Tetragonal Ti5Ru4Zn from first principles

The starting structure is a calculated one from the Alexandria database (agm003638375).

Method
Structure relaxed by r2SCAN in our DFT code. Also run on that structure: the hybrid HSE06 (our DFT code). Relaxed separately: PBEsol (our DFT code) and the machine-learned potential PET-OMat-S.

Computing times, on virtual CPUs of a shared AMD EPYC server
Method | k-points | One run
r2SCAN (our DFT code) | 11×11×2 | 50 s on 1 CPU
r2SCAN (VASP) | 11×11×2 | not given
PBEsol (our DFT code) | 11×11×2 | 29 s on 1 CPU
r2SCAN+rVV10 (our DFT code) | 11×11×2 | 42 s on 1 CPU
HSE06 (our DFT code) | 10×10×2 | 54 s on 6 CPUs
HISS (our DFT code) | 10×10×2 | 41 s on 6 CPUs
PET-OMat-S | n/a | under 1 s on 1 CPU
One run is the wall time to compute the 10-atom cell from scratch, at fixed geometry with those k-points, plus any analysis of its bands, orbitals and charges, which differs between methods.

HSE06 tends to make a metal's bands too wide and its moments too large, so a GGA is often nearer to measurement. The density of states is a broadened average over interpolated bands, and can be 20% or more from the value at the Fermi level itself.

Structure
Tetragonal, P4/mmm (No. 123), with a = 3.076 Å, c = 15.391 Å
Ti 1a (0, 0, 0), 2g (0, 0, 0.1986), 2g (0, 0, 0.3961)
Zn 1d (1/2, 1/2, 1/2)
Ru 2h (1/2, 1/2, 0.0994), 2h (1/2, 1/2, 0.2991)

Properties
Property | Method and value
Formation energy (eV/atom) | r2SCAN gives −0.720, PBEsol gives −0.646, PET-OMat-S gives −0.634
Volume per atom (Å³) | r2SCAN gives 14.56, PBEsol gives 14.28, PET-OMat-S gives 14.81
Bulk modulus (GPa) | PBEsol gives 203, PET-OMat-S gives 179
Density of states at E_F (states/eV per atom) | r2SCAN gives 0.26, HSE06 gives 0.16, PBEsol gives 0.28
Shear modulus (GPa) | PBEsol gives 103, PET-OMat-S gives 93
Debye temperature from elasticity (K) | PBEsol gives 483, PET-OMat-S gives 462
Highest phonon at Γ (cm⁻¹) | PBEsol gives 363, PET-OMat-S gives 351

It has no band gap in r2SCAN, and the states at the Fermi level are mainly Ti d. It has none in HSE06 or HISS either.

Stability
At 0 K, PBEsol finds no imaginary vibration at the zone centre.